Computed properties of SrRhSi6 (P4/mmm)

SrRhSi6 was built from SrRhAl6 (P4/mmm) by replacing Al by Si.

Method
Our DFT code relaxed the cell in r2SCAN, with our DFT code's soft PAW datasets, plane waves to 500 eV, Gaussian smearing of 0.1 eV. A copy was also relaxed with PBEsol (our DFT code) and the machine-learned potential PET-MAD-S 1.6.

Computing times, on virtual CPUs of a shared AMD EPYC server
Method | k-points | One run
r2SCAN (our DFT code) | 9×9×5 | 47 s on 1 CPU
PBEsol (our DFT code) | 9×9×5 | 20 s on 1 CPU
r2SCAN+SOC (our DFT code) | 9×9×5 | 72 s on 1 CPU
MS-PBEl (VASP) | 9×9×5 | not given
HSE06 (our DFT code) | 7×7×4 | 55 s on 2 CPUs
HSE12s (our DFT code) | 7×7×4 | 66 s on 2 CPUs
PET-MAD-S 1.6 | n/a | under 1 s on 1 CPU
PBEsol+DMFT (w2dynamics) | 8×8×6 | not given
One run is the wall time to compute the 8-atom cell from scratch, at fixed geometry with those k-points, plus any analysis of its bands, orbitals and charges, which differs between methods. DMFT's k-points and times are for primitive cells, which can have fewer atoms, and one run covers its bands and all the iterations of its loop.

The cell's proportions changed by 23% as it relaxed. The resistivity is only the part that phonons cause in a perfect, ordered crystal, by the Boltzmann equation with harmonic phonons and no thermal expansion. In tests, half of 74 compounds measured 1.1 to 2 times r2SCAN's value, or 1.2 to 2.1 times PBEsol's, in part from their defects. A quarter measured more, carbides often several times as much, and a few about a third less than was computed. The mean over directions is the inverse of the mean conductivity, and is near a polycrystal's value.

Structure
The crystal is tetragonal (P4/mmm). Its primitive cell in extended XYZ format, in Å:
8
Lattice="4.3934 0 0 0 4.3934 0 0 0 7.1399" pbc="T T T"
Si 2.197 2.197 1.207
Si 2.197 2.197 5.932
Si 0 2.197 2.337
Si 0 2.197 4.803
Si 2.197 0 2.337
Si 2.197 0 4.803
Sr 0 0 0
Rh 0 0 3.57

Properties
Method | Formation energy (eV/atom) | Volume per atom (Å³) | Resistivity from phonons at 300 K (mean over directions), in μΩ cm | Bulk modulus (GPa)
r2SCAN | −0.284 | 17.23 | 15.7 | n/a
PBEsol | −0.374 | 16.96 | 15.9 | 109
PET-MAD-S 1.6 | −0.261 | 17.09 | n/a | 100

It has no band gap in r2SCAN. It has none in HSE06 or HSE12s either. Dynamical mean-field theory (PBEsol+DMFT in w2dynamics; U = 4.5 eV and J = 0.67 eV on Rh d) describes the paramagnet at 600 K. Such results depend on U and J. The paramagnet is a Fermi liquid. It has a mass enhancement of 1.0 and no large unscreened d moment.

Stability
At 0 K, r2SCAN finds no imaginary vibration in a supercell of 144 atoms.